Relaxed structures: Cd8Se5Te3

In Cd8Se5Te3, every Cd atom was replaced by Zn or Hg. Each began in the structure of Cd8Se5Te3, and the atoms and the lattice relaxed within its symmetry.

Cd8Se5Te3 (P3m1), relaxed in r2SCAN:
{"group": "P3m1", "cell": {"a": 4.452, "c": 29.066}, "sites": [["Cd", "1a", 0, 0, 0.1162], ["Cd", "1a", 0, 0, 0.386], ["Cd", "1a", 0, 0, 0.6238], ["Cd", "1a", 0, 0, 0.8782], ["Cd", "1c", "2/3", "1/3", 0.2514], ["Cd", "1c", "2/3", "1/3", 0.5048], ["Cd", "1c", "2/3", "1/3", 0.7431], ["Cd", "1c", "2/3", "1/3", 0.997], ["Se", "1a", 0, 0, 0.4774], ["Se", "1a", 0, 0, 0.7155], ["Se", "1a", 0, 0, 0.9696], ["Se", "1c", "2/3", "1/3", 0.0886], ["Se", "1c", "2/3", "1/3", 0.5965], ["Te", "1a", 0, 0, 0.214], ["Te", "1c", "2/3", "1/3", 0.3487], ["Te", "1c", "2/3", "1/3", 0.8409]]}

Zn8Se5Te3 (P3m1), relaxed in PBEsol:
{"group": "P3m1", "cell": {"a": 4.095, "c": 26.895}, "sites": [["Se", "1a", 0, 0, 0.4765], ["Se", "1a", 0, 0, 0.7152], ["Se", "1a", 0, 0, 0.9691], ["Se", "1c", "2/3", "1/3", 0.0885], ["Se", "1c", "2/3", "1/3", 0.5959], ["Te", "1a", 0, 0, 0.2144], ["Te", "1c", "2/3", "1/3", 0.3486], ["Te", "1c", "2/3", "1/3", 0.8411], ["Zn", "1a", 0, 0, 0.1167], ["Zn", "1a", 0, 0, 0.386], ["Zn", "1a", 0, 0, 0.6241], ["Zn", "1a", 0, 0, 0.8785], ["Zn", "1c", "2/3", "1/3", 0.2517], ["Zn", "1c", "2/3", "1/3", 0.5047], ["Zn", "1c", "2/3", "1/3", 0.7434], ["Zn", "1c", "2/3", "1/3", 0.9973]]}

Hg8Se5Te3 (P3m1), relaxed in PBEsol:
{"group": "P3m1", "cell": {"a": 4.436, "c": 29.039}, "sites": [["Hg", "1a", 0, 0, 0.1172], ["Hg", "1a", 0, 0, 0.3851], ["Hg", "1a", 0, 0, 0.6238], ["Hg", "1a", 0, 0, 0.878], ["Hg", "1c", "2/3", "1/3", 0.2518], ["Hg", "1c", "2/3", "1/3", 0.5042], ["Hg", "1c", "2/3", "1/3", 0.7441], ["Hg", "1c", "2/3", "1/3", 0.9969], ["Se", "1a", 0, 0, 0.4762], ["Se", "1a", 0, 0, 0.7158], ["Se", "1a", 0, 0, 0.9694], ["Se", "1c", "2/3", "1/3", 0.0891], ["Se", "1c", "2/3", "1/3", 0.596], ["Te", "1a", 0, 0, 0.2147], ["Te", "1c", "2/3", "1/3", 0.3481], ["Te", "1c", "2/3", "1/3", 0.8413]]}

Hg8Se5Te3 (P3m1), held on the lattice of Cd8Se5Te3, relaxed in r2SCAN:
{"group": "P3m1", "cell": {"a": 4.452, "c": 29.065}, "sites": [["Hg", "1a", 0, 0, 0.1169], ["Hg", "1a", 0, 0, 0.3853], ["Hg", "1a", 0, 0, 0.6237], ["Hg", "1a", 0, 0, 0.8779], ["Hg", "1c", "2/3", "1/3", 0.2518], ["Hg", "1c", "2/3", "1/3", 0.5043], ["Hg", "1c", "2/3", "1/3", 0.744], ["Hg", "1c", "2/3", "1/3", 0.9968], ["Se", "1a", 0, 0, 0.4765], ["Se", "1a", 0, 0, 0.7158], ["Se", "1a", 0, 0, 0.9695], ["Se", "1c", "2/3", "1/3", 0.089], ["Se", "1c", "2/3", "1/3", 0.5962], ["Te", "1a", 0, 0, 0.2145], ["Te", "1c", "2/3", "1/3", 0.3482], ["Te", "1c", "2/3", "1/3", 0.8412]]}

Hg8Se5Te3 (P3m1), held on the lattice of Cd8Se5Te3, relaxed in PBEsol:
{"group": "P3m1", "cell": {"a": 4.409, "c": 28.811}, "sites": [["Hg", "1a", 0, 0, 0.117], ["Hg", "1a", 0, 0, 0.3853], ["Hg", "1a", 0, 0, 0.6237], ["Hg", "1a", 0, 0, 0.878], ["Hg", "1c", "2/3", "1/3", 0.2519], ["Hg", "1c", "2/3", "1/3", 0.5042], ["Hg", "1c", "2/3", "1/3", 0.744], ["Hg", "1c", "2/3", "1/3", 0.9968], ["Se", "1a", 0, 0, 0.4765], ["Se", "1a", 0, 0, 0.7158], ["Se", "1a", 0, 0, 0.9695], ["Se", "1c", "2/3", "1/3", 0.0891], ["Se", "1c", "2/3", "1/3", 0.5961], ["Te", "1a", 0, 0, 0.2145], ["Te", "1c", "2/3", "1/3", 0.3482], ["Te", "1c", "2/3", "1/3", 0.8412]]}
